Relaxed structures: KScSe2

In KScSe2, every Sc atom was replaced by Y, In or Lu. Each began in the structure of KScSe2, and the atoms and the lattice relaxed within its symmetry.

KScSe2 (P-3m1), relaxed in optB88-vdW (VASP):
{"group": "P-3m1", "cell": {"a": 3.968, "c": 7.719}, "sites": [["K", "1a", 0, 0, 0], ["Sc", "1b", 0, 0, 0.5], ["Se", "2d", "1/3", "2/3", 0.304]]}

KScSe2 (P-3m1), relaxed in vdW-DF3-opt1 (Quantum ESPRESSO):
{"group": "P-3m1", "cell": {"a": 3.918, "c": 7.632}, "sites": [["K", "1a", 0, 0, 0], ["Sc", "1b", 0, 0, 0.5], ["Se", "2d", "1/3", "2/3", 0.3039]]}

KScSe2 (P-3m1), relaxed in r2SCAN+D3(BJ) (our DFT code):
{"group": "P-3m1", "cell": {"a": 3.943, "c": 7.672}, "sites": [["K", "1a", 0, 0, 0], ["Sc", "1b", 0, 0, 0.5], ["Se", "2d", "1/3", "2/3", 0.304]]}

KScSe2 (P-3m1), relaxed in rev-vdW-DF2 (CP2K):
{"group": "P-3m1", "cell": {"a": 3.965, "c": 7.717}, "sites": [["K", "1a", 0, 0, 0], ["Sc", "1b", 0, 0, 0.5], ["Se", "2d", "1/3", "2/3", 0.3042]]}

KYSe2 (P-3m1), relaxed in r2SCAN (our DFT code):
{"group": "P-3m1", "cell": {"a": 4.165, "c": 7.851}, "sites": [["K", "1a", 0, 0, 0], ["Se", "2d", "1/3", "2/3", 0.2961], ["Y", "1b", 0, 0, 0.5]]}

KYSe2 (P-3m1), relaxed in optB88-vdW (VASP):
{"group": "P-3m1", "cell": {"a": 4.155, "c": 7.831}, "sites": [["K", "1a", 0, 0, 0], ["Se", "2d", "1/3", "2/3", 0.2941], ["Y", "1b", 0, 0, 0.5]]}

KYSe2 (P-3m1), relaxed in r2SCAN+D3(BJ) (our DFT code):
{"group": "P-3m1", "cell": {"a": 4.138, "c": 7.79}, "sites": [["K", "1a", 0, 0, 0], ["Se", "2d", "1/3", "2/3", 0.2942], ["Y", "1b", 0, 0, 0.5]]}

KYSe2 (P-3m1), relaxed in rev-vdW-DF2 (CP2K):
{"group": "P-3m1", "cell": {"a": 4.146, "c": 7.84}, "sites": [["K", "1a", 0, 0, 0], ["Se", "2d", "1/3", "2/3", 0.2943], ["Y", "1b", 0, 0, 0.5]]}

KInSe2 (P-3m1), relaxed in PBEsol (our DFT code):
{"group": "P-3m1", "cell": {"a": 4.028, "c": 7.634}, "sites": [["In", "1b", 0, 0, 0.5], ["K", "1a", 0, 0, 0], ["Se", "2d", "1/3", "2/3", 0.3014]]}

KInSe2 (P-3m1), relaxed in optB88-vdW (VASP):
{"group": "P-3m1", "cell": {"a": 4.086, "c": 7.692}, "sites": [["In", "1b", 0, 0, 0.5], ["K", "1a", 0, 0, 0], ["Se", "2d", "1/3", "2/3", 0.2988]]}

KInSe2 (P-3m1), relaxed in vdW-DF3-opt1 (Quantum ESPRESSO):
{"group": "P-3m1", "cell": {"a": 4.023, "c": 7.594}, "sites": [["In", "1b", 0, 0, 0.5], ["K", "1a", 0, 0, 0], ["Se", "2d", "1/3", "2/3", 0.2994]]}

KInSe2 (P-3m1), relaxed in r2SCAN+D3(BJ) (our DFT code):
{"group": "P-3m1", "cell": {"a": 4.029, "c": 7.635}, "sites": [["In", "1b", 0, 0, 0.5], ["K", "1a", 0, 0, 0], ["Se", "2d", "1/3", "2/3", 0.3006]]}

KInSe2 (P-3m1), relaxed in rev-vdW-DF2 (CP2K):
{"group": "P-3m1", "cell": {"a": 4.089, "c": 7.689}, "sites": [["In", "1b", 0, 0, 0.5], ["K", "1a", 0, 0, 0], ["Se", "2d", "1/3", "2/3", 0.2989]]}

KLuSe2 (P-3m1), relaxed in r2SCAN (our DFT code):
{"group": "P-3m1", "cell": {"a": 4.086, "c": 7.807}, "sites": [["K", "1a", 0, 0, 0], ["Lu", "1b", 0, 0, 0.5], ["Se", "2d", "1/3", "2/3", 0.2996]]}

KLuSe2 (P-3m1), relaxed in PBEsol (our DFT code):
{"group": "P-3m1", "cell": {"a": 4.04, "c": 7.749}, "sites": [["K", "1a", 0, 0, 0], ["Lu", "1b", 0, 0, 0.5], ["Se", "2d", "1/3", "2/3", 0.2986]]}

KLuSe2 (P-3m1), relaxed in optB88-vdW (VASP):
{"group": "P-3m1", "cell": {"a": 4.088, "c": 7.795}, "sites": [["K", "1a", 0, 0, 0], ["Lu", "1b", 0, 0, 0.5], ["Se", "2d", "1/3", "2/3", 0.2973]]}

KLuSe2 (P-3m1), relaxed in r2SCAN+D3(BJ) (our DFT code):
{"group": "P-3m1", "cell": {"a": 4.059, "c": 7.748}, "sites": [["K", "1a", 0, 0, 0], ["Lu", "1b", 0, 0, 0.5], ["Se", "2d", "1/3", "2/3", 0.2978]]}

KLuSe2 (P-3m1), relaxed in rev-vdW-DF2 (CP2K):
{"group": "P-3m1", "cell": {"a": 4.078, "c": 7.786}, "sites": [["K", "1a", 0, 0, 0], ["Lu", "1b", 0, 0, 0.5], ["Se", "2d", "1/3", "2/3", 0.2976]]}

KInSe2 (P-3m1), held on the lattice of KScSe2, relaxed in r2SCAN (our DFT code):
{"group": "P-3m1", "cell": {"a": 3.972, "c": 7.727}, "sites": [["In", "1b", 0, 0, 0.5], ["K", "1a", 0, 0, 0], ["Se", "2d", "1/3", "2/3", 0.3003]]}

KInSe2 (P-3m1), held on the lattice of KScSe2, relaxed in PBEsol (our DFT code):
{"group": "P-3m1", "cell": {"a": 3.924, "c": 7.67}, "sites": [["In", "1b", 0, 0, 0.5], ["K", "1a", 0, 0, 0], ["Se", "2d", "1/3", "2/3", 0.2986]]}

KInSe2 (P-3m1), held on the lattice of KScSe2, relaxed in optB88-vdW (VASP):
{"group": "P-3m1", "cell": {"a": 3.968, "c": 7.719}, "sites": [["In", "1b", 0, 0, 0.5], ["K", "1a", 0, 0, 0], ["Se", "2d", "1/3", "2/3", 0.2961]]}

KInSe2 (P-3m1), held on the lattice of KScSe2, relaxed in r2SCAN+D3(BJ) (our DFT code):
{"group": "P-3m1", "cell": {"a": 3.944, "c": 7.672}, "sites": [["In", "1b", 0, 0, 0.5], ["K", "1a", 0, 0, 0], ["Se", "2d", "1/3", "2/3", 0.2987]]}

KInSe2 (P-3m1), held on the lattice of KScSe2, relaxed in rev-vdW-DF2 (CP2K):
{"group": "P-3m1", "cell": {"a": 3.965, "c": 7.717}, "sites": [["In", "1b", 0, 0, 0.5], ["K", "1a", 0, 0, 0], ["Se", "2d", "1/3", "2/3", 0.2959]]}
